Relaxed structures: Zn5S4Te

In Zn5S4Te, every Zn atom was replaced by Be, Mg, Cd or Hg. Each began in the structure of Zn5S4Te, and the atoms and the lattice relaxed within its symmetry.

Cd5S4Te (I-4m2), relaxed in PBE (VASP):
{"group": "I-4m2", "cell": {"a": 4.304, "c": 30.158}, "sites": [["Cd", "2b", 0, 0, 0.5], ["Cd", "4e", 0, 0, 0.0946], ["Cd", "4e", 0, 0, 0.31], ["S", "4f", 0, 0.5, 0.0473], ["S", "4f", 0, 0.5, 0.6421], ["Te", "2c", 0, 0.5, 0.25]]}
